Relaxed structures: GeSb2Se2Te2

One point defect at a time was put into GeSb2Se2Te2: Se vacancy (6-fold site); Te vacancy (6-fold site). The perfect cell has 28 atoms. Its lattice was held, and the atoms relaxed.

GeSb2Se2Te2 (R3m), relaxed in rVV10:
{"group": "R3m", "cell": {"a": 4.23, "c": 40.518}, "sites": [["Ge", "3a", 0, 0, 0.5704], ["Sb", "3a", 0, 0, 0.4311], ["Sb", "3a", 0, 0, 0.9945], ["Se", "3a", 0, 0, 0.1349], ["Se", "3a", 0, 0, 0.2899], ["Te", "3a", 0, 0, 0.7118], ["Te", "3a", 0, 0, 0.8675]]}

A neutral Se vacancy (6-fold site) in GeSb2Se2Te2 (R3m), 28-atom cell, relaxed in rVV10:
{"group": "R3m", "cell": {"a": 8.46, "c": 40.518}, "sites": [["Ge", "3a", 0, 0, 0.9288], ["Ge", "9b", 0.0009, 0.5004, 0.9284], ["Sb", "3a", 0, 0, 0.0705], ["Sb", "3a", 0, 0, 0.5081], ["Sb", "9b", 0.168, 0.336, 0.4022], ["Sb", "9b", 0.1749, 0.3497, 0.8387], ["Se", "3a", 0, 0, 0.366], ["Se", "9b", 0.1669, 0.3338, 0.6992], ["Se", "9b", 0.1687, 0.3373, 0.5425], ["Te", "3a", 0, 0, 0.6308], ["Te", "3a", 0, 0, 0.7914], ["Te", "9b", 0.0005, 0.5003, 0.6319], ["Te", "9b", 0.1674, 0.3348, 0.1218]]}

A neutral Te vacancy (6-fold site) in GeSb2Se2Te2 (R3m), 28-atom cell, relaxed in rVV10:
27
Lattice="8.4597 0 0 -4.2298 7.3263 0 4.2298 -2.4421 13.5059" pbc="T T T"
Sb 4.305 0.054 0.069
Te 2.083 1.207 1.874
Te 6.402 1.269 1.859
Te -0.038 4.883 1.875
Sb -2.155 6.09 3.843
Sb 4.279 2.489 3.889
Sb 2.171 6.134 3.903
Sb 0.029 2.468 4.176
Se 4.234 0.012 5.31
Se 8.445 0.024 5.524
Se 2.125 3.682 5.523
Se 6.348 3.655 5.52
Te 2.104 1.215 8.125
Te 6.315 1.22 8.145
Te -0.026 4.902 8.126
Te 4.205 4.886 8.176
Ge 6.269 -1.186 9.641
Ge 10.536 -1.227 9.592
Ge 4.209 2.383 9.64
Ge 8.445 2.449 9.588
Se 8.449 0.041 11.75
Se 2.145 3.695 11.698
Se 4.263 0.034 11.784
Se 6.361 3.655 11.751
Sb 6.253 1.18 13.078
Sb 10.179 1.567 13.357
Sb 8.552 4.39 13.356
